Magnetic moments of Sr2LuNi3O8 (P4/mmm)

The starting structure is that of Sr2YFe3O8 (P4/mmm), with Fe replaced by Ni, and Y replaced by Lu. With the Lu_3 pseudopotential, Lu's bonds to O and F come out up to about 1% shorter than in all-electron runs with the same functional, and volumes up to 4% smaller.

Method
VASP relaxed the atoms and the lattice in PBE+U, with PBE PAW potentials (O, Ni_pv, Sr_sv, Lu_3), a 520 eV cutoff, Gaussian smearing of 0.05 eV, U = 6.2 eV on Ni d and 6×6×2 k-points along the computed cell's own vectors. r2SCAN was run once at that geometry, with no U, from the same starting spins. The spins are collinear and spin–orbit coupling is left out, so no moment has an orbital part. An atom's moment is the part within a sphere round it, so the atoms' moments needn't add up to the cell's. In a test, such moments on V to Ni lay typically 0.2 to 0.4 μB from measured ordered moments. In a test, a search of spin orders like the one below ended with antiparallel spins for three in four known antiferromagnets, and with parallel ones for seven in eight ferromagnets.

Computing times, on virtual CPUs of a shared server
Method | k-points | Work | Runs | Total CPU time
PBE+U (VASP) | 6×6×2 | 1 cell of 14 atoms, relaxed | 18 | 29 h
r2SCAN (VASP) | 6×6×2 | 1 cell of 14 atoms, fixed geometry | 1 | 58 min
A total includes any relaxation, mostly from another method's geometry, and further runs for band edges, spin states, other properties or references, whose cells and meshes can differ.

In a metal, r2SCAN tends to overstate moments. The PBE+U formation energy is against the pure elements, each relaxed by the same method but with no U on Ni. It includes the fitted corrections of Wang et al. (2021) that the Materials Project uses: −0.687 eV for each O and −2.541 eV for each Ni. In a test on known compounds, such values lay typically 0.05 eV per atom from measured enthalpies, and over 0.18 in one case of ten. It doesn't show whether the crystal is stable against other compounds.

Structure
The crystal is tetragonal (P4/mmm). Its 14-atom cell in POSCAR format:
Sr2LuNi3O8
1.0
3.8327 0 0
0 3.8327 0
0 0 11.386
O Ni Sr Lu
8 3 2 1
Direct
0 0 0.1721
0 0 0.8279
0 0.5 0.3809
0 0.5 0.6191
0.5 0 0.3809
0.5 0 0.6191
0 0.5 0
0.5 0 0
0 0 0.3429
0 0 0.6571
0 0 0
0.5 0.5 0.1627
0.5 0.5 0.8373
0.5 0.5 0.5

Spin moments in μB, in the same order of atoms:
PBE+U: −0.17 −0.17 −0.09 −0.09 −0.09 −0.09 −0.29 −0.29 1.55 1.55 1.28 0.00 0.00 0.02
r2SCAN: 0.01 0.01 −0.01 −0.01 −0.01 −0.01 −0.01 −0.01 1.10 1.10 0.18 0.00 0.00 0.01

Results
Net spin moment of the 14-atom cell: PBE+U gives 3.00 μB, r2SCAN gives 2.43 μB
Formation energy: PBE+U gives −2.144 eV/atom
Volume: PBE+U gives 11.95 Å³ per atom

In PBE+U the state given has parallel spins, and no gap or one of under 0.1 eV. Its spins started with sizes of 1 μB on Ni. The crystal was first relaxed from a start with parallel spins, and two other patterns of signs were then tried at that geometry. The first state is the one given. The nearest other had antiparallel spins that cancel, and lay 29 meV per atom of Ni above it. An order that wasn't tried may lie lower. The relaxation kept the symmetry of the atoms and their starting spins. Any distortions of under 0.02 Å were then averaged out. r2SCAN reached another spin state than PBE+U did.